Relaxed structures: Ti2TaP

In Ti2TaP, a fraction x of the Ta atoms was replaced by Nb. Every composition used one cell of 8 atoms with 2 of these sites, and the atoms and the lattice relaxed.

Ti2TaP (Cmcm), relaxed in PBEsol (our DFT code):
{"group": "Cmcm", "cell": {"a": 3.376, "b": 9.323, "c": 7.669}, "sites": [["P", "4c", 0, 0.2653, 0.25], ["Ta", "4c", 0, 0.4466, 0.75], ["Ti", "8f", 0, 0.1397, 0.5459]]}

Ti2TaP (Cmcm), relaxed in N12 (VASP):
{"group": "Cmcm", "cell": {"a": 3.364, "b": 9.272, "c": 7.62}, "sites": [["P", "4c", 0, 0.2645, 0.25], ["Ta", "4c", 0, 0.4458, 0.75], ["Ti", "8f", 0, 0.1407, 0.5476]]}

Ti2TaP (Cmcm), relaxed in r2SCAN+D3(BJ) (our DFT code):
{"group": "Cmcm", "cell": {"a": 3.384, "b": 9.349, "c": 7.67}, "sites": [["P", "4c", 0, 0.266, 0.25], ["Ta", "4c", 0, 0.4459, 0.75], ["Ti", "8f", 0, 0.1394, 0.5455]]}

Ti2TaP (Cmcm), relaxed in HSE06 (our DFT code):
{"group": "Cmcm", "cell": {"a": 3.407, "b": 9.374, "c": 7.661}, "sites": [["P", "4c", 0, 0.2665, 0.25], ["Ta", "4c", 0, 0.4454, 0.75], ["Ti", "8f", 0, 0.1401, 0.5458]]}

Ti4TaNbP2 (Amm2), relaxed in PBEsol (our DFT code):
{"group": "Amm2", "cell": {"a": 7.649, "b": 3.387, "c": 9.341}, "sites": [["Nb", "2b", 0.5, 0, 0.447], ["P", "2a", 0, 0, 0.2648], ["P", "2b", 0.5, 0, 0.7353], ["Ta", "2a", 0, 0, 0.5529], ["Ti", "4c", 0.2034, 0, 0.8603], ["Ti", "4c", 0.2963, 0, 0.1396]]}

Ti4TaNbP2 (Amm2), relaxed in N12 (VASP):
{"group": "Amm2", "cell": {"a": 7.596, "b": 3.373, "c": 9.299}, "sites": [["Nb", "2b", 0.5, 0, 0.4467], ["P", "2a", 0, 0, 0.2635], ["P", "2b", 0.5, 0, 0.7368], ["Ta", "2a", 0, 0, 0.5534], ["Ti", "4c", 0.2016, 0, 0.8591], ["Ti", "4c", 0.298, 0, 0.1406]]}

Ti4TaNbP2 (Amm2), relaxed in r2SCAN+D3(BJ) (our DFT code):
{"group": "Amm2", "cell": {"a": 7.643, "b": 3.398, "c": 9.376}, "sites": [["Nb", "2b", 0.5, 0, 0.4465], ["P", "2a", 0, 0, 0.2653], ["P", "2b", 0.5, 0, 0.7346], ["Ta", "2a", 0, 0, 0.5535], ["Ti", "4c", 0.2037, 0, 0.8605], ["Ti", "4c", 0.2958, 0, 0.1395]]}

Ti4TaNbP2 (Amm2), relaxed in HSE06 (our DFT code):
{"group": "Amm2", "cell": {"a": 7.63, "b": 3.419, "c": 9.395}, "sites": [["Nb", "2b", 0.5, 0, 0.4455], ["P", "2a", 0, 0, 0.2659], ["P", "2b", 0.5, 0, 0.7341], ["Ta", "2a", 0, 0, 0.5541], ["Ti", "4c", 0.2037, 0, 0.8601], ["Ti", "4c", 0.2963, 0, 0.1401]]}

Ti4TaNbP2 (Amm2), relaxed in rev-vdW-DF2 (CP2K):
{"group": "Amm2", "cell": {"a": 7.704, "b": 3.415, "c": 9.413}, "sites": [["Nb", "2b", 0.5, 0, 0.4469], ["P", "2a", 0, 0, 0.2659], ["P", "2b", 0.5, 0, 0.7341], ["Ta", "2a", 0, 0, 0.5531], ["Ti", "4c", 0.2042, 0, 0.8609], ["Ti", "4c", 0.2955, 0, 0.1391]]}

Ti2NbP (Cmcm), relaxed in PBEsol (our DFT code):
{"group": "Cmcm", "cell": {"a": 3.398, "b": 9.357, "c": 7.631}, "sites": [["Nb", "4c", 0, 0.4475, 0.75], ["P", "4c", 0, 0.2642, 0.25], ["Ti", "8f", 0, 0.1396, 0.547]]}

Ti2NbP (Cmcm), relaxed in N12 (VASP):
{"group": "Cmcm", "cell": {"a": 3.382, "b": 9.322, "c": 7.576}, "sites": [["Nb", "4c", 0, 0.4472, 0.75], ["P", "4c", 0, 0.2626, 0.25], ["Ti", "8f", 0, 0.1408, 0.5487]]}

Ti2NbP (Cmcm), relaxed in r2SCAN+D3(BJ) (our DFT code):
{"group": "Cmcm", "cell": {"a": 3.411, "b": 9.403, "c": 7.619}, "sites": [["Nb", "4c", 0, 0.447, 0.75], ["P", "4c", 0, 0.2649, 0.25], ["Ti", "8f", 0, 0.1394, 0.5465]]}

Ti2NbP (Cmcm), relaxed in HSE06 (our DFT code):
{"group": "Cmcm", "cell": {"a": 3.429, "b": 9.414, "c": 7.605}, "sites": [["Nb", "4c", 0, 0.4459, 0.75], ["P", "4c", 0, 0.2655, 0.25], ["Ti", "8f", 0, 0.1398, 0.5467]]}

Ti2NbP (Cmcm), relaxed in rev-vdW-DF2 (CP2K):
{"group": "Cmcm", "cell": {"a": 3.427, "b": 9.434, "c": 7.678}, "sites": [["Nb", "4c", 0, 0.4473, 0.75], ["P", "4c", 0, 0.2655, 0.25], ["Ti", "8f", 0, 0.139, 0.5461]]}
